Relaxed structures: NaLiNb2O6

A uniaxial stress strained NaLiNb2O6 along [0001]. Positive strain is tensile. Indices refer to the conventional cell of the ordered crystal (R3). The atoms and the rest of the lattice relaxed, so that the only stress is the imposed one.

NaLiNb2O6 (R3), -3% uniaxial strain along [0001], relaxed in PBE (VASP):
{"group": "R3", "cell": {"a": 5.432, "c": 13.583}, "sites": [["Li", "3a", 0, 0, 0.285], ["Na", "3a", 0, 0, 0.76], ["Nb", "3a", 0, 0, 0.5025], ["Nb", "3a", 0, 0, 0.9993], ["O", "9b", 0.0647, 0.7296, 0.5675], ["O", "9b", 0.093, 0.3425, 0.0648]]}

NaLiNb2O6 (R3), -1.5% uniaxial strain along [0001], relaxed in PBE (VASP):
{"group": "R3", "cell": {"a": 5.412, "c": 13.793}, "sites": [["Li", "3a", 0, 0, 0.2869], ["Na", "3a", 0, 0, 0.7618], ["Nb", "3a", 0, 0, 0.5025], ["Nb", "3a", 0, 0, 0.9991], ["O", "9b", 0.0645, 0.7293, 0.567], ["O", "9b", 0.0938, 0.3425, 0.0642]]}

NaLiNb2O6 (R3), +1.5% uniaxial strain along [0001], relaxed in PBE (VASP):
{"group": "R3", "cell": {"a": 5.376, "c": 14.213}, "sites": [["Li", "3a", 0, 0, 0.2904], ["Na", "3a", 0, 0, 0.7652], ["Nb", "3a", 0, 0, 0.5027], ["Nb", "3a", 0, 0, 0.9988], ["O", "9b", 0.0641, 0.729, 0.5658], ["O", "9b", 0.0948, 0.3424, 0.063]]}

NaLiNb2O6 (R3), +3% uniaxial strain along [0001], relaxed in PBE (VASP):
{"group": "R3", "cell": {"a": 5.36, "c": 14.423}, "sites": [["Li", "3a", 0, 0, 0.7079], ["Na", "3a", 0, 0, 0.2331], ["Nb", "3a", 0, 0, 0.0012], ["Nb", "3a", 0, 0, 0.4971], ["O", "9b", 0.0016, 0.6043, 0.7681], ["O", "9b", 0.009, 0.4284, 0.2709]]}

NaLiNb2O6 (R3), +3% uniaxial strain along [0001], other dimensions held, relaxed in PBE (VASP):
{"group": "R3", "cell": {"a": 5.394, "c": 14.423}, "sites": [["Li", "3a", 0, 0, 0.2936], ["Na", "3a", 0, 0, 0.7663], ["Nb", "3a", 0, 0, 0.503], ["Nb", "3a", 0, 0, 0.999], ["O", "9b", 0.0688, 0.7342, 0.5652], ["O", "9b", 0.0971, 0.3419, 0.0621]]}
